Relaxed structures from a DFT study of Mg on In's site in ZnInGaO4 (R3m); ordered model

They can include metastable forms, forms that only their symmetry keeps from distorting, and reference structures, such as a clean host or a free molecule. Many lattices were held, and may come from another functional.

A supercell with the defect (9 Ga, 8 In, 1 Mg, 36 O and 9 Zn atoms, charge +1), relaxed in r2SCAN:
63
Lattice="-4.9757 -8.6182 0 -9.9514 0 0 3.3171 -3.8303 -8.603" pbc="T T T"
Zn -3.359 -9.508 -8.501
Zn -4.94 -6.77 -8.502
O -1.719 -10.513 -8.092
O 0.008 -7.668 -8.06
O -4.99 -4.847 -8.092
O -1.662 -4.774 -8.06
O 1.648 -4.792 -8.053
O -8.287 -10.528 -8.025
O -4.997 -10.515 -8.023
O -6.631 -7.686 -8.023
O -3.238 -7.612 -7.979
Ga -11.627 -10.541 -6.068
Ga -8.296 -10.535 -6.055
Ga -4.977 -10.536 -6.054
O -9.975 -9.601 -6.101
O -3.33 -9.567 -6.063
Ga -9.95 -7.676 -6.088
Ga -6.638 -7.661 -6.054
Ga -3.263 -7.629 -6.087
O -8.289 -6.73 -6.072
O -4.975 -6.719 -6.063
O -1.611 -6.676 -6.065
Ga -8.301 -4.792 -6.091
Ga -4.991 -4.798 -6.068
Ga -1.672 -4.779 -6.089
O -6.623 -3.824 -6.138
O -3.351 -3.839 -6.101
O -0.021 -3.814 -6.072
O -6.615 -9.565 -5.969
O -3.268 -7.631 -4.167
O -8.272 -4.775 -4.179
O -9.972 -7.705 -4.122
O -5.03 -4.803 -4.098
O -1.708 -4.783 -4.123
O -6.676 -1.953 -4.098
O -3.301 -1.906 -4.103
O -6.628 -7.57 -4.028
O 0.081 -1.953 -4.028
Mg -6.55 -3.781 -3.274
In -13.227 -9.501 -3.167
In -4.891 -6.703 -3.167
In -8.361 -6.661 -3.108
In -9.95 -3.91 -3.109
In -9.954 -9.6 -3.023
In -6.629 -9.572 -3.009
In -11.612 -6.704 -3.05
In -3.34 -3.82 -3.022
O -11.65 -8.646 -1.987
O -8.272 -8.552 -1.986
O -4.928 -8.59 -2.019
O -10.019 -5.784 -1.999
O -3.362 -5.766 -1.986
O -4.994 -2.883 -2.031
O -1.591 -2.887 -1.986
O -7.238 -5.066 -1.781
O -8.009 -3.737 -1.781
Zn -4.939 -2.849 -0.08
Zn -8.301 -8.598 -0.009
Zn -4.979 -8.618 -0.019
Zn -3.328 -5.754 -0.001
Zn -9.96 -5.748 -0.033
Zn -11.599 -2.887 -0.009
Zn -6.649 -0.002 -0.001

A supercell with the defect (25 Ga, 24 In, 1 Mg, 100 O and 25 Zn atoms, charge +1), relaxed in r2SCAN:
175
Lattice="-8.2929 -4.7879 8.603 0 9.5758 8.603 -8.2929 4.7879 -8.603" pbc="T T T"
Ga -9.958 3.826 -6.083
Ga -6.648 3.817 -6.066
O -8.291 4.789 -6.091
Ga -8.311 6.698 -6.066
O -9.94 3.837 -4.17
O -6.696 3.806 -4.095
O -8.345 6.662 -4.095
Mg -8.216 4.832 -3.265
In -6.522 1.882 -3.234
In -9.924 7.775 -3.235
In -13.316 1.887 -3.066
In -10.031 1.963 -3.097
In -11.609 4.695 -3.097
In -3.291 1.92 -3.047
In -5.011 4.791 -3.038
In -6.649 7.629 -3.038
In -8.276 10.554 -3.047
O -11.701 2.82 -1.997
O -5.011 2.847 -2.008
O -6.677 5.721 -2.03
O -8.333 8.601 -2.009
O -8.898 3.549 -1.762
O -9.668 4.879 -1.762
Zn -6.62 5.754 -0.082
Zn -9.968 0.021 -0.007
Zn -6.648 0.036 -0.02
Zn -11.631 2.861 -0.02
Zn -4.986 2.88 -0.03
Zn -13.258 5.721 -0.007
Zn -3.332 5.746 -0.011
Zn -11.585 8.588 -0.02
Zn -8.292 8.606 -0.031
Zn -4.983 8.606 -0.011
Zn -8.328 2.954 0.136
Zn -9.898 5.673 0.136
O -3.322 1.93 0.548
O -6.669 1.963 0.535
O -9.927 7.605 0.534
O -8.283 10.522 0.548
O -13.286 1.905 0.568
O -9.964 1.931 0.576
O -11.603 4.769 0.576
O -4.991 4.779 0.567
O -6.649 7.651 0.567
O -8.202 4.84 0.683
Ga -11.622 -0.952 2.53
Ga -4.994 -0.956 2.501
Ga -8.301 -0.945 2.518
O -13.293 -0.013 2.533
O -9.964 0.005 2.519
O -6.643 0.02 2.482
O -3.337 0.007 2.5
Ga -13.284 1.906 2.536
Ga -6.635 1.922 2.547
Ga -3.313 1.906 2.515
O -14.951 2.859 2.533
O -11.624 2.865 2.531
O -8.294 2.876 2.533
Ga -14.928 4.775 2.53
Ga -4.965 4.787 2.541
Ga -1.657 4.82 2.486
O -13.271 5.733 2.519
O -9.949 5.743 2.533
O -3.322 5.752 2.489
Ga -13.262 7.647 2.518
Ga -9.945 7.656 2.546
Ga -6.63 7.67 2.541
Ga -3.313 7.663 2.523
O -11.596 8.6 2.481
O -4.972 8.612 2.49
Ga -11.617 10.516 2.501
Ga -8.299 10.541 2.516
Ga -4.948 10.519 2.486
O -9.955 11.47 2.5
Ga -9.965 1.917 2.555
O -4.96 2.857 2.551
O -1.678 2.895 2.576
Ga -11.615 4.775 2.555
Ga -8.255 4.81 2.609
O -6.593 5.769 2.627
O -8.299 8.64 2.551
O -6.626 11.463 2.575
O -1.651 4.884 4.44
O -4.89 10.492 4.44
O -11.632 -0.959 4.487
O -8.294 -0.95 4.472
O -5.006 -0.979 4.453
O -3.243 1.846 4.546
O -13.274 1.912 4.484
O -9.947 1.922 4.501
O -6.617 1.91 4.503
O -14.94 4.77 4.487
O -11.603 4.788 4.501
O -8.29 4.789 4.527
O -4.934 4.763 4.509
O -13.263 7.656 4.472
O -9.947 7.677 4.503
O -6.635 7.709 4.509
O -3.315 7.662 4.48
O -11.643 10.518 4.453
O -8.316 10.631 4.546
In -8.298 -2.871 5.54
In -14.928 8.613 5.54
In -1.651 8.623 5.542
In -9.958 0.005 5.55
In -6.632 -0.008 5.563
In -11.618 2.868 5.571
In -8.285 2.868 5.589
In -4.952 2.851 5.582
In -13.268 5.737 5.55
In -9.952 5.755 5.589
In -6.62 5.754 5.551
In -3.312 5.762 5.575
In -11.616 8.624 5.562
In -8.3 8.65 5.582
In -4.959 8.614 5.576
O -9.95 -1.91 6.609
O -6.656 -1.923 6.617
O -11.621 0.946 6.622
O -8.284 0.947 6.624
O -4.911 0.918 6.614
O -13.284 3.827 6.622
O -9.952 3.83 6.627
O -6.607 3.829 6.622
O -3.242 3.787 6.597
O -14.922 6.702 6.609
O -11.614 6.716 6.624
O -8.281 6.727 6.622
O -4.971 6.706 6.626
O -1.648 6.71 6.619
O -13.286 9.561 6.617
O -3.306 9.582 6.619
O -9.953 9.651 6.614
O -6.635 9.662 6.597
Zn -9.956 -1.912 8.572
Zn -6.651 -1.93 8.592
Zn -8.279 0.954 8.596
Zn -9.951 3.831 8.596
Zn -6.623 3.825 8.594
Zn -14.927 6.697 8.572
Zn -11.606 6.717 8.596
Zn -8.292 6.715 8.594
Zn -4.977 6.702 8.603
Zn -1.655 6.7 8.59
Zn -13.29 9.569 8.592
Zn -3.318 9.581 8.59
O -9.952 -0.005 9.142
O -8.288 2.873 9.146
O -4.96 2.853 9.142
O -13.274 5.748 9.142
O -9.949 5.75 9.146
O -6.638 5.743 9.143
O -3.312 5.723 9.132
O -8.302 8.641 9.142
O -4.992 8.634 9.132
O -8.321 -2.872 9.171
O -6.624 -0.019 9.156
O -11.61 2.873 9.151
O -14.941 8.594 9.171
O -11.621 8.637 9.157
O -1.666 8.614 9.163
O -8.28 0.962 11.085
Ga -8.284 2.877 11.116
O -9.947 3.833 11.106
O -6.621 3.827 11.093
Ga -6.637 5.744 11.108
Ga -9.944 5.751 11.116
O -11.6 6.712 11.086
O -8.289 6.716 11.093
O -4.976 6.703 11.073
O -8.286 2.878 13.07
O -9.944 5.748 13.071
O -6.652 5.735 13.06
O -8.291 4.789 15.219
Zn -8.297 4.786 17.194

A supercell with the defect (9 Ga, 8 In, 1 Mg, 36 O and 9 Zn atoms, charge +1), relaxed in HSE06:
63
Lattice="-4.9688 -8.6062 0 -9.9376 0 0 3.3125 -3.825 -8.6122" pbc="T T T"
Zn -3.359 -9.494 -8.513
Zn -4.934 -6.766 -8.513
O -1.717 -10.502 -8.097
O 0.008 -7.659 -8.065
O -4.985 -4.841 -8.097
O -1.661 -4.768 -8.065
O 1.647 -4.785 -8.053
O -8.278 -10.516 -8.029
O -4.992 -10.503 -8.027
O -6.624 -7.677 -8.027
O -3.235 -7.604 -7.981
Ga -11.609 -10.528 -6.076
Ga -8.287 -10.522 -6.062
Ga -4.973 -10.523 -6.065
O -9.963 -9.588 -6.102
O -3.326 -9.557 -6.066
Ga -9.937 -7.666 -6.097
Ga -6.631 -7.652 -6.065
Ga -3.258 -7.619 -6.096
O -8.277 -6.724 -6.076
O -4.97 -6.709 -6.065
O -1.609 -6.667 -6.075
Ga -8.291 -4.787 -6.094
Ga -4.984 -4.791 -6.076
Ga -1.67 -4.774 -6.097
O -6.614 -3.819 -6.128
O -3.346 -3.835 -6.102
O -0.024 -3.807 -6.076
O -6.605 -9.552 -5.975
O -3.257 -7.618 -4.18
O -8.275 -4.778 -4.187
O -9.961 -7.695 -4.128
O -5.018 -4.802 -4.103
O -1.706 -4.78 -4.128
O -6.668 -1.945 -4.104
O -3.295 -1.902 -4.11
O -6.618 -7.556 -4.028
O 0.085 -1.954 -4.028
Mg -6.541 -3.777 -3.293
In -13.208 -9.48 -3.192
In -4.876 -6.698 -3.192
In -11.595 -6.695 -3.058
In -8.355 -6.655 -3.123
In -9.941 -3.908 -3.123
In -9.94 -9.587 -3.035
In -6.619 -9.559 -3.021
In -3.334 -3.815 -3.035
O -11.637 -8.636 -2.007
O -4.919 -8.578 -2.042
O -8.259 -8.542 -2.003
O -10.006 -5.778 -2.015
O -3.359 -5.761 -2.007
O -4.974 -2.872 -2.044
O -1.589 -2.882 -2.003
O -7.246 -5.047 -1.79
O -7.996 -3.753 -1.79
Zn -4.932 -2.847 -0.087
Zn -8.29 -8.589 -0.018
Zn -4.972 -8.607 -0.032
Zn -9.95 -5.743 -0.042
Zn -3.326 -5.747 -0.012
Zn -11.584 -2.883 -0.018
Zn -6.641 -0.005 -0.012

A supercell with the defect (9 Ga, 8 In, 1 Mg, 36 O and 9 Zn atoms, charge +1), relaxed in PBEsol:
63
Lattice="-4.9748 -8.6167 0 -9.9497 0 0 3.3166 -3.8296 -8.5971" pbc="T T T"
Zn -3.361 -9.507 -8.502
Zn -4.94 -6.771 -8.504
O -1.72 -10.512 -8.095
O 0.008 -7.666 -8.061
O -4.99 -4.848 -8.095
O -1.661 -4.775 -8.061
O 1.649 -4.791 -8.05
O -8.288 -10.528 -8.026
O -5 -10.516 -8.025
O -6.633 -7.686 -8.026
O -3.235 -7.61 -7.981
Ga -11.625 -10.538 -6.07
Ga -8.297 -10.535 -6.055
Ga -4.978 -10.536 -6.057
O -9.975 -9.599 -6.105
O -3.332 -9.567 -6.066
Ga -9.948 -7.675 -6.089
Ga -6.638 -7.662 -6.058
Ga -3.262 -7.628 -6.088
O -8.287 -6.73 -6.071
O -4.976 -6.72 -6.065
O -1.611 -6.676 -6.064
Ga -8.299 -4.792 -6.088
Ga -4.988 -4.8 -6.07
Ga -1.67 -4.78 -6.089
O -6.619 -3.823 -6.132
O -3.349 -3.841 -6.105
O -0.021 -3.814 -6.071
O -6.615 -9.565 -5.969
O -3.267 -7.631 -4.169
O -8.269 -4.774 -4.178
O -9.97 -7.704 -4.121
O -5.022 -4.805 -4.099
O -1.706 -4.783 -4.121
O -6.672 -1.947 -4.099
O -3.303 -1.907 -4.104
O -6.628 -7.572 -4.026
O 0.078 -1.954 -4.027
Mg -6.55 -3.782 -3.28
In -13.226 -9.499 -3.169
In -4.889 -6.705 -3.169
In -11.61 -6.704 -3.051
In -8.36 -6.661 -3.105
In -9.949 -3.91 -3.106
In -9.952 -9.598 -3.022
In -6.628 -9.571 -3.012
In -3.338 -3.82 -3.022
O -11.648 -8.646 -1.987
O -8.271 -8.554 -1.987
O -4.928 -8.589 -2.02
O -10.02 -5.785 -1.997
O -3.361 -5.766 -1.987
O -4.996 -2.885 -2.034
O -1.594 -2.886 -1.987
O -7.252 -5.065 -1.777
O -8.016 -3.75 -1.777
Zn -4.936 -2.848 -0.087
Zn -8.299 -8.599 -0.013
Zn -4.977 -8.617 -0.023
Zn -3.329 -5.753 -0.005
Zn -9.962 -5.75 -0.035
Zn -11.598 -2.885 -0.013
Zn -6.648 -0.004 -0.004
